Computed properties of KRb2SnPbCl8 (P-1)

KRb2SnPbCl8 was derived from K3Pb2Cl8 (P-1) by replacing 66.7% of the K by Na in an ordered pattern, then replacing Na by Rb, then replacing 50% of the Pb by Sn in an ordered pattern.

How was it computed?
r2SCAN: meta-GGA DFT (VASP), gave the structure
PBEsol: plane-wave DFT (VASP), relaxed for itself
MACE-MPA-0: machine-learned potential, relaxed for itself

Computing times, on virtual CPUs of a shared Intel Xeon server
Method | k-points | One run
r2SCAN (VASP) | 5×5×4 | not given
r2SCAN (GPAW) | 5×5×4 | 22 min on 8 CPUs
PBEsol (VASP) | 5×5×4 | not given
TM (VASP) | 5×5×4 | not given
MACE-MPA-0 | n/a | under 1 s on 1 CPU
One run is the wall time to compute the 13-atom cell from scratch, at fixed geometry with those k-points, plus any analysis of its bands, orbitals and charges, which differs between methods.

The density of states is a broadened average over interpolated bands, and can be 20% or more from the value at the Fermi level itself. A review of the runs doubts the density of states, as the average over energy may be far from the value at the Fermi level itself, and can even change the other way.

Where are the atoms?
The crystal is triclinic, P-1 (No. 2), with a = 8.497 Å, b = 8.983 Å, c = 9.265 Å, α = 63.5°, β = 63.3°, γ = 63.1°. Its sites are Cl 2i (0.193, 0.294, 0.809), 2i (0.226, 0.305, 0.193), 2i (0.778, 0.304, 0.185), 2i (0.270, 0.730, 0.200); K 1a (0, 0, 0); Rb 1d (1/2, 0, 0), 1g (0, 1/2, 1/2); Sn 1c (0, 1/2, 0); Pb 1e (1/2, 1/2, 0).

What does the calculation predict?
Method | Formation energy (eV/atom) | Volume per atom (Å³) | Bulk modulus (GPa) | Density of states within 0.4 eV of E_F (states/eV per atom)
r2SCAN | −1.636 | 41.26 | n/a | 0.21
PBEsol | −1.469 | 40.19 | n/a | 0.21
MACE-MPA-0 | −1.574 | 44.59 | 7 | n/a

It has no band gap in r2SCAN, and the states at the Fermi level are mainly Cl p and Sn s.

What is known of its stability?
At 0 K, MACE-MPA-0 finds it unstable, with imaginary vibration in a supercell of 26 atoms (down to 134i cm⁻¹). Its r2SCAN energy of mixing from KRb2Pb2Cl8 and KRb2Sn2Cl8 in the P-1 structure is −37 meV/atom.